Relaxed structures: BaLaZnNbO6

In BaLaZnNbO6, every Ba atom was replaced by Ca, Sr or Pb. Each began in the structure of BaLaZnNbO6, and the atoms and the lattice relaxed within its symmetry.

CaLaZnNbO6 (P1), relaxed in r2SCAN:
10
Lattice="5.6152 -0.016 -0.0421 -2.7958 4.8582 0.0304 -2.8098 -1.6059 4.5879" pbc="T T T"
Ca 2.761 4.736 0.011
O 1.054 1.947 0.073
O -1.675 2.653 0.304
Nb 0.023 3.217 1.161
O 1.694 3.846 2.024
O 1.736 -0.382 2.252
La -2.749 1.675 2.32
O -0.284 1.845 2.561
Zn 0.012 -0.005 3.445
O -2.481 3.031 4.399

CaLaZnNbO6 (P1), relaxed in HSE06:
10
Lattice="5.6163 -0.0271 -0.0481 -2.8059 4.8574 0.0384 -2.812 -1.5934 4.591" pbc="T T T"
Ca 2.752 4.721 0.009
O 1.036 1.949 0.086
O -1.681 2.655 0.321
Nb 0.016 3.215 1.165
O 1.682 3.827 2.024
O 1.753 -0.38 2.243
La -2.751 1.692 2.326
O -0.301 1.851 2.56
Zn 0.013 0 3.443
O -2.495 3.025 4.405

PbLaZnNbO6 (started in R3), relaxed in HSE06:
10
Lattice="5.7031 -0.0155 -0.023 -2.8389 4.9466 0.0149 -2.8381 -1.6415 4.6782" pbc="T T T"
O 3.137 -0.036 0.161
O 1.277 2.223 0.17
O -1.54 2.719 0.181
Nb 0.016 3.284 1.13
La 2.867 1.629 2.092
O 1.788 -0.49 2.456
O -0.46 1.768 2.467
O 1.573 3.624 2.46
Zn 0.016 -0.011 3.389
Pb 0.028 3.281 4.376

SrLaZnNbO6 (P1), held on the lattice of BaLaZnNbO6, relaxed in r2SCAN:
10
Lattice="5.7177 0.0102 0.0139 -2.8237 4.9502 0.0025 -2.8224 -1.6541 4.6676" pbc="T T T"
O 1.217 2.116 0.139
O -1.617 2.614 0.298
Nb 0.052 3.289 1.183
O 1.677 3.89 2.185
O 1.778 -0.381 2.319
La -2.777 1.716 2.319
O -0.304 1.832 2.533
Zn 0.049 0.004 3.515
O -2.566 3.054 4.483
Sr 0.056 3.264 4.681

SrLaZnNbO6 (P1), held on the lattice of BaLaZnNbO6, relaxed in HSE06:
10
Lattice="5.7032 0.004 0.0066 -2.822 4.9534 -0.0002 -2.8193 -1.657 4.6711" pbc="T T T"
O 1.214 2.104 0.171
O -1.614 2.62 0.3
Nb 0.045 3.289 1.177
O 1.666 3.876 2.179
O 1.787 -0.382 2.308
La -2.782 1.732 2.301
O -0.327 1.843 2.529
Zn 0.043 0.005 3.507
O -2.561 3.028 4.482
Sr 0.046 3.257 4.667
